Relaxed structures: Na4TlCl4Br

Films of Na4TlCl4Br with (11-20) faces were cut to different thicknesses. Each has the bulk's composition, and bare surfaces. Indices refer to the conventional cell of the ordered crystal (R-3m). The in-plane lattice was held at the bulk's, and all atoms relaxed.

The (11-20) surface of Na4TlCl4Br (R-3m), 4.1 Å film, relaxed in PBEsol (VASP):
20
Lattice="17.2276 -0.0001 0 -0.962 6.9853 0 0 0 15.0355" pbc="T T F"
Tl 8.614 0 6.332
Br -0.481 3.493 6.336
Cl 13.724 0.511 6.578
Cl 6.477 2.604 6.585
Cl 9.789 4.381 6.585
Cl 2.542 6.475 6.578
Na 1.567 1.439 6.87
Na 11.753 2.455 6.921
Na 4.512 4.53 6.921
Na 14.698 5.546 6.87
Na 4.993 1.037 8.114
Na 11.273 5.948 8.114
Na 15.179 2.054 8.165
Na 1.086 4.932 8.165
Cl 10.27 0.888 8.451
Cl 3.023 2.982 8.458
Cl 13.243 4.003 8.458
Cl 5.996 6.097 8.451
Br 0 0 8.7
Tl 8.133 3.493 8.703

The (11-20) surface of Na4TlCl4Br (R-3m), 6.1 Å film, relaxed in PBEsol (VASP):
30
Lattice="17.2276 -0.0001 0 -0.962 6.9853 0 0 0 17.0709" pbc="T T F"
Tl 8.614 0 6.314
Br -0.481 3.493 6.423
Cl 6.234 2.262 6.458
Cl 10.031 4.723 6.458
Cl 13.696 0.639 6.633
Cl 2.569 6.346 6.633
Na 1.639 1.391 6.659
Na 11.83 2.646 6.733
Na 4.436 4.339 6.733
Na 14.627 5.594 6.659
Br 0 0 8.535
Na 4.959 0.857 8.535
Cl 10.265 1.141 8.535
Na 15.192 2.079 8.535
Cl 2.991 2.872 8.535
Tl 8.133 3.493 8.535
Cl 13.274 4.113 8.535
Na 1.073 4.906 8.535
Cl 6.001 5.844 8.535
Na 11.306 6.128 8.535
Na 11.83 2.646 10.338
Na 4.436 4.339 10.338
Cl 13.696 0.639 10.438
Na 1.639 1.391 10.412
Na 14.627 5.594 10.412
Cl 2.569 6.346 10.438
Cl 6.234 2.262 10.613
Br -0.481 3.493 10.648
Cl 10.031 4.723 10.613
Tl 8.614 0 10.757

The (11-20) surface of Na4TlCl4Br (R-3m), 8.1 Å film, relaxed in PBEsol (VASP):
40
Lattice="17.2276 -0.0001 0 -0.962 6.9853 0 0 0 19.1064" pbc="T T F"
Tl 8.614 0 6.31
Cl 6.224 2.266 6.404
Br -0.481 3.493 6.377
Cl 10.041 4.719 6.404
Cl 13.761 0.616 6.586
Cl 2.505 6.369 6.586
Na 11.891 2.667 6.734
Na 4.374 4.318 6.734
Na 1.595 1.414 6.759
Na 14.67 5.571 6.759
Tl 8.133 3.493 8.299
Na 4.946 0.829 8.373
Cl 10.355 1.202 8.367
Na 15.175 2.072 8.38
Na 1.09 4.913 8.38
Cl 5.91 5.783 8.367
Na 11.319 6.156 8.373
Br 0 0 8.612
Cl 3.019 2.872 8.586
Cl 13.247 4.113 8.586
Cl 13.728 0.621 10.52
Br -0.481 3.493 10.494
Cl 2.538 6.364 10.52
Na 1.571 1.42 10.726
Cl 6.391 2.29 10.739
Na 11.8 2.663 10.734
Na 4.465 4.322 10.734
Cl 9.874 4.695 10.739
Na 14.694 5.565 10.726
Tl 8.614 0 10.807
Na 15.151 2.078 12.347
Na 1.114 4.907 12.347
Na 4.855 0.826 12.372
Na 11.41 6.16 12.372
Cl 2.986 2.876 12.521
Cl 13.28 4.109 12.521
Br 0 0 12.729
Cl 10.522 1.226 12.703
Cl 5.743 5.759 12.703
Tl 8.133 3.493 12.797
